Relaxed structures: Nb3Ru

Films of Nb3Ru with (001) faces were cut to different thicknesses. Each has the bulk's composition, and bare surfaces. Indices refer to the conventional cell of the ordered crystal (Cmcm). On the cubic axes of the simpler crystal in which Nb and Ru aren't told apart, (001) is of the type {110}. The in-plane lattice was held at the bulk's, and all atoms relaxed.

The (001) surface of Nb3Ru (Cmcm), 4.5 Å film, relaxed in r2SCAN (VASP):
8
Lattice="5.5712 0.0039 0 -1.8375 5.2595 0 0 0 15.2607" pbc="T T F"
Nb 0.011 1.97 6.533
Nb -0.952 4.632 6.511
Nb 1.878 4.602 6.533
Ru 2.831 1.948 6.766
Ru 0.903 3.315 8.495
Nb 4.686 0.632 8.75
Nb 1.856 0.662 8.728
Nb 3.723 3.293 8.728

The (001) surface of Nb3Ru (Cmcm), 4.5 Å film, relaxed in PBEsol (VASP):
8
Lattice="5.5279 -0.0005 0 -1.8273 5.2172 0 0 0 15.2607" pbc="T T F"
Nb 0.008 1.952 6.541
Nb -0.944 4.591 6.533
Nb 1.86 4.564 6.541
Ru 2.801 1.934 6.771
Ru 0.9 3.283 8.489
Nb 4.645 0.626 8.728
Nb 1.84 0.652 8.72
Nb 3.693 3.264 8.72

The (001) surface of Nb3Ru (Cmcm), 6.8 Å film, relaxed in r2SCAN (VASP):
12
Lattice="5.5712 0.0039 0 -1.8375 5.2595 0 0 0 17.5214" pbc="T T F"
Nb -0.912 4.603 6.442
Nb 0.014 1.979 6.52
Nb 1.87 4.596 6.52
Ru 2.805 1.966 6.706
Nb 4.678 0.637 8.761
Nb 1.867 0.664 8.761
Ru 0.882 3.331 8.761
Nb 3.724 3.282 8.761
Ru 2.805 1.966 10.816
Nb 0.014 1.979 11.001
Nb 1.87 4.596 11.001
Nb -0.912 4.603 11.079

The (001) surface of Nb3Ru (Cmcm), 6.8 Å film, relaxed in PBEsol (VASP):
12
Lattice="5.5279 -0.0005 0 -1.8273 5.2172 0 0 0 17.5214" pbc="T T F"
Nb 0.014 1.961 6.541
Nb -0.907 4.564 6.468
Nb 1.854 4.556 6.541
Ru 2.779 1.95 6.714
Nb 4.636 0.632 8.761
Nb 1.849 0.654 8.761
Ru 0.874 3.301 8.761
Nb 3.695 3.256 8.761
Ru 2.779 1.95 10.808
Nb 0.014 1.961 10.98
Nb 1.854 4.556 10.98
Nb -0.907 4.564 11.054

The (001) surface of Nb3Ru (Cmcm), 9.0 Å film, relaxed in r2SCAN (VASP):
16
Lattice="5.5712 0.0039 0 -1.8375 5.2595 0 0 0 19.7822" pbc="T T F"
Nb 0.011 1.977 6.516
Nb -0.905 4.598 6.472
Nb 1.871 4.6 6.516
Ru 2.773 1.989 6.68
Nb 4.663 0.648 8.723
Nb 1.865 0.666 8.748
Nb 3.722 3.283 8.748
Ru 0.913 3.308 8.766
Nb 0.012 1.98 11.035
Ru 2.82 1.955 11.016
Nb 1.869 4.598 11.035
Nb -0.929 4.615 11.059
Ru 0.961 3.274 13.102
Nb 1.862 0.663 13.267
Nb 4.638 0.666 13.31
Nb 3.723 3.287 13.267

The (001) surface of Nb3Ru (Cmcm), 9.0 Å film, relaxed in PBEsol (VASP):
16
Lattice="5.5279 -0.0005 0 -1.8273 5.2172 0 0 0 19.7822" pbc="T T F"
Nb 0.005 1.964 6.549
Nb -0.906 4.564 6.499
Nb 1.848 4.563 6.549
Ru 2.755 1.966 6.69
Nb 4.622 0.642 8.735
Nb 1.848 0.659 8.756
Ru 0.902 3.281 8.777
Nb 3.69 3.255 8.756
Ru 2.799 1.935 11.005
Nb 0.011 1.962 11.026
Nb -0.921 4.574 11.047
Nb 1.853 4.558 11.026
Ru 0.945 3.25 13.092
Nb 1.852 0.654 13.233
Nb 3.696 3.253 13.233
Nb 4.607 0.653 13.283
